Relaxed structures: YCuS2

In YCuS2, every Y atom was replaced by Sc, In or Lu. Each began in the structure of YCuS2, and the atoms and the lattice relaxed within its symmetry.

InCuS2 (P3m1), unstable to distortion according to a learned potential, relaxed in HSE06 (our DFT code):
{"group": "P3m1", "cell": {"a": 3.779, "c": 6.31}, "sites": [["Cu", "1b", "1/3", "2/3", 0.4184], ["In", "1a", 0, 0, 0.9839], ["S", "1b", "1/3", "2/3", 0.7732], ["S", "1c", "2/3", "1/3", 0.245]]}

LuCuS2 (P3m1), relaxed in HSE06 (our DFT code):
{"group": "P3m1", "cell": {"a": 3.869, "c": 6.139}, "sites": [["Cu", "1b", "1/3", "2/3", 0.3955], ["Lu", "1a", 0, 0, 0.9961], ["S", "1b", "1/3", "2/3", 0.7702], ["S", "1c", "2/3", "1/3", 0.2587]]}

InCuS2 (P3m1), held on the lattice of YCuS2, relaxed in HSE06 (our DFT code):
{"group": "P3m1", "cell": {"a": 3.929, "c": 6.159}, "sites": [["Cu", "1b", "1/3", "2/3", 0.4123], ["In", "1a", 0, 0, 0.9835], ["S", "1b", "1/3", "2/3", 0.7782], ["S", "1c", "2/3", "1/3", 0.2464]]}

InCuS2 (P3m1), held on the lattice of YCuS2, relaxed in PBEsol (our DFT code):
{"group": "P3m1", "cell": {"a": 3.862, "c": 6.036}, "sites": [["Cu", "1b", "1/3", "2/3", 0.4041], ["In", "1a", 0, 0, 0.984], ["S", "1b", "1/3", "2/3", 0.7691], ["S", "1c", "2/3", "1/3", 0.2632]]}

InCuS2 (P3m1), held on the lattice of YCuS2, relaxed in r2SCAN (our DFT code):
{"group": "P3m1", "cell": {"a": 3.91, "c": 6.116}, "sites": [["Cu", "1b", "1/3", "2/3", 0.4091], ["In", "1a", 0, 0, 0.9832], ["S", "1b", "1/3", "2/3", 0.7719], ["S", "1c", "2/3", "1/3", 0.2562]]}

InCuS2 (P3m1), held on the lattice of YCuS2, relaxed in LDA (GPAW):
{"group": "P3m1", "cell": {"a": 3.823, "c": 5.979}, "sites": [["Cu", "1b", "1/3", "2/3", 0.4037], ["In", "1a", 0, 0, 0.9839], ["S", "1b", "1/3", "2/3", 0.7692], ["S", "1c", "2/3", "1/3", 0.2637]]}
